Tl2Cu3Se4 (Fmmm)

This crystal was modelled from Tl2Ni3Se4 (Fmmm) by replacing Ni by Cu.

The geometry is from PBEsol (GPAW, 600 eV cutoff) under symmetry constraints. Single-point runs followed with the hybrid HSE06 (VASP) and rMGGAC (VASP). Values from the machine-learned potential MACE-MPA-0 follow a separate relaxation.

Computing times, on virtual CPUs of a shared Intel Xeon server
Method | k-points | One run
PBEsol (GPAW) | 6×6×6 | 2.4 min on 6 CPUs
r2SCAN (GPAW) | 6×6×6 | 6.6 min on 8 CPUs
rMGGAC (VASP) | 6×6×6 | not given
HSE06 (VASP) | 6×6×6 | not given
MACE-MPA-0 | n/a | under 1 s on 1 CPU
One run is the wall time to compute the 9-atom cell from scratch, at fixed geometry with those k-points, plus any analysis of its bands, orbitals and charges, which differs between methods. HSE06 (VASP) takes its exact exchange from every second k-point along each axis.

HSE06 tends to make a metal's bands too wide and its moments too large, so a GGA is often nearer to measurement. rMGGAC is the meta-GGA MGGAC with a revised correlation, which also depends on the kinetic energy density. The density of states is a broadened average over interpolated bands, and can be 20% or more from the value at the Fermi level itself.

data_Tl2Cu3Se4
_symmetry_space_group_name_H-M 'Fmmm'
_symmetry_Int_Tables_number 69
_cell_length_a 6.02
_cell_length_b 10.862
_cell_length_c 11.895
_cell_angle_alpha 90
_cell_angle_beta 90
_cell_angle_gamma 90
loop_
_atom_site_label
_atom_site_fract_x
_atom_site_fract_y
_atom_site_fract_z
Cu1 0 0 0
Cu2 0.25 0.25 0
Se1 0 0.1603 0.1379
Tl1 0 0 0.3567

Property | PBEsol | HSE06 | MACE-MPA-0 | rMGGAC
Formation energy (eV/atom) | −0.110 | n/a | −0.154 | n/a
Volume per atom (Å³) | 21.60 | n/a | 24.71 | n/a
Density of states at E_F (states/eV per atom) | 0.60 | 0.45 | n/a | 0.68

It has no band gap in PBEsol, and the states at the Fermi level are mainly Se p and Cu d. It has none in HSE06 either.

At 0 K, MACE-MPA-0 finds almost no stiffness against one strain.